Relaxed structures: Th3Pt4

The amount of Ir in Th3Pt4 was varied, by putting it in place of one Pt atom (site 3 of 3) in cells of 28 and 14 atoms. In each cell the atoms and the lattice relaxed.

Th3Pt4 (R-3), relaxed in HSE06:
{"group": "R-3", "cell": {"a": 13.823, "c": 5.742}, "sites": [["Pt", "3a", 0, 0, 0], ["Pt", "3b", 0, 0, 0.5], ["Pt", "18f", 0.0536, 0.6085, 0.382], ["Th", "18f", 0.0403, 0.8305, 0.2375]]}

Ir substituting for Pt (site 3 of 3) in Th3Pt4 (R-3), 6.25% Ir, relaxed in r2SCAN:
28
Lattice="0.0014 7.9417 3.8549 6.9011 3.9764 -3.8638 -6.898 3.9729 -3.8618" pbc="T T T"
Pt -0.044 7.923 -4.824
Pt 2.259 5.311 -3.55
Pt -3.412 7.302 -3.574
Pt 1.121 11.292 -3.564
Th 2.626 8.421 -3.377
Th -0.943 5.42 -3.296
Th -1.708 9.975 -3.32
Th 4.265 3.502 -2.499
Th -5.947 6.416 -2.457
Th 1.746 13.929 -2.479
Ir -3.464 4.647 -2.209
Pt 4.598 6.597 -2.231
Pt -1.145 12.616 -2.238
Pt 0.007 7.937 -1.952
Pt 3.47 11.259 -1.655
Pt 1.14 3.271 -1.626
Pt -4.582 9.301 -1.635
Th -1.73 2.036 -1.377
Th 6.016 9.405 -1.39
Th -4.267 12.39 -1.361
Th 1.719 5.928 -0.553
Th -2.602 7.463 -0.56
Th 0.907 10.432 -0.569
Pt -1.107 4.642 -0.291
Pt 3.428 8.624 -0.307
Pt -2.266 10.562 -0.308
Pt 6.869 11.906 -0.022
Pt 0.01 7.943 0.963

Ir substituting for Pt (site 3 of 3) in Th3Pt4 (R-3), 6.25% Ir, relaxed in PBEsol:
28
Lattice="-0.0001 7.8497 3.8249 6.8176 3.9295 -3.8348 -6.8137 3.9274 -3.83" pbc="T T T"
Pt -0.044 7.828 -4.787
Pt 2.233 5.257 -3.516
Pt -3.37 7.214 -3.538
Pt 1.112 11.156 -3.528
Th -0.91 5.354 -3.273
Th 2.584 8.34 -3.347
Th -1.698 9.848 -3.297
Th 4.215 3.444 -2.477
Th 1.736 13.779 -2.46
Th -5.898 6.348 -2.436
Ir -3.423 4.594 -2.203
Pt 4.546 6.518 -2.224
Pt -1.122 12.471 -2.227
Pt 0.005 7.845 -1.933
Pt 1.121 3.235 -1.607
Pt -4.528 9.193 -1.615
Pt 3.433 11.127 -1.63
Th -1.724 2 -1.371
Th 5.962 9.293 -1.383
Th -4.223 12.261 -1.352
Th -2.568 7.354 -0.553
Th 0.879 10.318 -0.562
Th 1.71 5.872 -0.545
Pt -1.095 4.589 -0.295
Pt 3.386 8.523 -0.31
Pt -2.24 10.432 -0.317
Pt 6.782 11.77 -0.021
Pt 0.007 7.856 0.956

Ir substituting for Pt (site 3 of 3) in Th3Pt4 (R-3), 6.25% Ir, relaxed in HSE06:
28
Lattice="0.0013 7.9527 3.8223 6.9144 3.9826 -3.8329 -6.9102 3.9787 -3.8294" pbc="T T T"
Pt -0.044 7.935 -4.787
Pt -3.447 7.289 -3.563
Pt 1.122 11.346 -3.551
Pt 2.303 5.305 -3.539
Th -0.94 5.424 -3.261
Th 2.633 8.437 -3.347
Th -1.719 9.985 -3.287
Th 4.273 3.497 -2.488
Th 1.756 13.951 -2.467
Th -5.96 6.435 -2.443
Ir -3.438 4.683 -2.167
Pt 4.574 6.62 -2.199
Pt -1.142 12.593 -2.205
Pt 0.005 7.948 -1.935
Pt 3.447 11.251 -1.659
Pt 1.139 3.313 -1.632
Pt -4.557 9.303 -1.637
Th -1.737 2.036 -1.357
Th 6.029 9.417 -1.371
Th -4.275 12.416 -1.344
Th 1.728 5.937 -0.559
Th -2.611 7.465 -0.567
Th 0.904 10.451 -0.576
Pt -1.103 4.61 -0.27
Pt 3.463 8.655 -0.29
Pt -2.309 10.595 -0.288
Pt 6.885 11.924 -0.019
Pt 0.01 7.954 0.954

Ir substituting for Pt (site 3 of 3) in Th3Pt4 (R-3), 12.5% Ir, relaxed in r2SCAN:
14
Lattice="-0.0024 -0.0096 5.7835 -0.0126 -7.9273 1.9411 6.9083 3.9691 1.9183" pbc="T T T"
Th 1.741 -1.95 1.391
Ir 3.438 0.686 1.655
Th 0.953 -5.505 3.328
Pt 5.786 0.695 3.56
Pt 2.271 -2.617 4.182
Th 2.635 0.474 4.368
Pt 6.862 3.936 4.817
Th 4.262 -4.448 5.215
Pt 4.623 -1.354 5.48
Pt 1.118 -4.621 6.104
Th 5.969 1.415 6.343
Pt 6.871 3.936 7.669
Pt 3.474 -4.602 7.996
Th 5.171 -1.928 8.262

Ir substituting for Pt (site 3 of 3) in Th3Pt4 (R-3), 12.5% Ir, relaxed in PBEsol:
14
Lattice="-0.0039 -0.0094 5.7444 -0.0107 -7.835 1.9278 6.8161 3.9209 1.9036" pbc="T T T"
Th 1.73 -1.916 1.382
Ir 3.393 0.675 1.63
Th 0.92 -5.433 3.306
Pt 5.711 0.688 3.53
Pt 2.241 -2.583 4.156
Th 2.588 0.48 4.342
Th 4.204 -4.418 5.181
Pt 4.567 -1.346 5.429
Pt 1.108 -4.569 6.07
Th 5.911 1.395 6.297
Pt 6.755 -3.945 6.71
Pt 3.434 -4.55 7.952
Th 5.091 -1.916 8.201
Pt 6.763 -3.944 9.549

Ir substituting for Pt (site 3 of 3) in Th3Pt4 (R-3), 12.5% Ir, relaxed in HSE06:
14
Lattice="-0.0033 -0.0144 5.7429 -0.0085 -7.9328 1.934 6.9216 3.9655 1.9005" pbc="T T T"
Th 1.752 -1.949 1.372
Ir 3.475 0.713 1.665
Th 0.956 -5.506 3.302
Pt 5.804 0.655 3.547
Pt 2.311 -2.636 4.134
Th 2.637 0.472 4.339
Pt 6.87 3.927 4.776
Th 4.267 -4.466 5.17
Pt 4.599 -1.344 5.461
Pt 1.121 -4.596 6.053
Th 5.984 1.402 6.303
Pt 6.88 3.926 7.614
Pt 3.462 -4.637 7.926
Th 5.178 -1.943 8.215
